Relaxed structures: Pt2Pd3

Films of Pt2Pd3 were cut with (001), (010) or (110) faces. Each has the bulk's composition, and bare surfaces. Indices refer to the conventional cell of the ordered crystal (Immm). On the cubic axes of the simpler crystal in which Pd and Pt aren't told apart, (001) is of the type {110}, (010) is of the type {100} and (110) is of the type {111}. The in-plane lattice was held at the bulk's, and all atoms relaxed.

The (010) surface of Pt2Pd3 (Immm), 7.9 Å film, relaxed in PBE (VASP):
20
Lattice="13.9253 0 0 0 2.7847 0 0 0 18.9453" pbc="T T F"
Pd 4.076 1.392 6.511
Pd 6.963 1.392 6.478
Pd 9.849 1.392 6.511
Pt 1.333 1.392 6.633
Pt 12.592 1.392 6.633
Pt 5.546 0 8.386
Pt 8.379 0 8.386
Pd 2.767 0 8.526
Pd 11.158 0 8.526
Pd 0 0 8.623
Pd 6.963 1.392 10.323
Pd 4.196 1.392 10.419
Pd 9.73 1.392 10.419
Pt 1.417 1.392 10.559
Pt 12.508 1.392 10.559
Pt 5.629 0 12.313
Pt 8.296 0 12.313
Pd 2.886 0 12.435
Pd 11.039 0 12.435
Pd 0 0 12.467

The (110) surface of Pt2Pd3 (Immm), 9.1 Å film, relaxed in PBE (VASP):
20
Lattice="4.844 0 0 -2.422 6.9626 0 0 0 19.8356" pbc="T T F"
Pd 1.679 0 6.445
Pd 1.649 2.794 6.466
Pd -0.773 4.168 6.466
Pt 4.11 1.366 6.554
Pt 1.688 5.597 6.554
Pd 3.204 0 8.793
Pt 0.806 1.392 8.8
Pd 3.22 2.8 8.772
Pd 0.798 4.163 8.772
Pt -1.616 5.57 8.8
Pd 4.8 0 11.043
Pt 2.355 1.392 11.036
Pt -0.067 5.57 11.036
Pd -0.06 2.8 11.063
Pd 2.362 4.163 11.063
Pt 3.894 1.366 13.282
Pt 1.472 5.597 13.282
Pd 1.481 0 13.391
Pd 1.511 2.794 13.37
Pd -0.911 4.168 13.37
